Ni2Cd6Zn5 (I-43m)

The starting structure is that of Ir2Zn11 (I-43m), with Ir replaced by Ni, and the Zn on one of its sites replaced by Cd.

Method
VASP relaxed the atoms and the lattice in PBE, with PBE PAW potentials (Ni_pv, Zn, Cd), a 520 eV cutoff, Gaussian smearing of 0.1 eV and 4×4×4 k-points along the computed cell's own vectors. The spins are collinear and spin–orbit coupling is left out, so no moment has an orbital part. An atom's moment is the part within a sphere round it, so the atoms' moments needn't add up to the cell's.

Computing times, on virtual CPUs of a shared Intel Xeon server
Method | k-points | Work | Runs | Total CPU time
PBE (VASP) | 4×4×4 | 1 cell of 26 atoms, relaxed | 4 | 3.5 h
A total includes any relaxation, mostly from another method's geometry, and further runs for band edges, spin states, other properties or references, whose cells and meshes can differ.

The PBE formation energy is against the pure elements, each relaxed by the same method, and has no fitted corrections. In a test on known compounds, such values lay typically 0.05 eV per atom from measured enthalpies, and over 0.18 in one case of ten. It doesn't show whether the crystal is stable against other compounds.

Structure
The crystal is cubic, I-43m (No. 217), with a = 9.604 Å. These and the sites are of the conventional cell, and the computed one has 26 atoms.

Element | Site | Position | Spin moment in PBE (μB)
Ni | 8c | 0.3422, 0.3422, 0.3422 | 0.00
Zn | 8c | 0.0969, 0.0969, 0.0969 | 0.00
Zn | 12e | 0, 0, 0.3427 | 0.00
Cd | 24g | 0.0591, 0.3035, 0.3035 | 0.00

Results
Property | Method and value
Net spin moment of the 26-atom cell | PBE gives 0.00 μB
Formation energy | PBE gives −0.059 eV/atom
Volume | PBE gives 17.03 Å³ per atom

In PBE the state given has no atom with a moment of 0.1 μB or more, and no gap or one of under 0.1 eV. Its spins started with sizes of 1.5 μB on Ni. The crystal was first relaxed from a start with parallel spins, and two other patterns of signs were then tried at that geometry. Both ended with much the same moments as the first. An order that wasn't tried may lie lower. The relaxation kept the symmetry of the atoms and their starting spins. Any distortions of under 0.02 Å were then averaged out.